Relaxed structures: Sb

The outermost plane of Sb on both faces of a (0001) film of Sb was replaced by Ge, As or Bi. The film has 8 atoms in its cell. They relaxed, at the in-plane lattice that an earlier step gave it.

A (0001) film of Sb, about 15 Å thick, with Ge for the outermost Sb, relaxed in PBEsol (VASP):
8
Lattice="4.3112 0 0 -2.1556 3.7336 0 0 0 25.639" pbc="T T F"
Ge 0 0 6.58
Sb 0 2.489 7.767
Sb 2.156 1.245 10.132
Sb 0 0 11.694
Sb 0 2.489 13.945
Sb 2.156 1.245 15.507
Sb 0 0 17.872
Ge 0 2.489 19.059
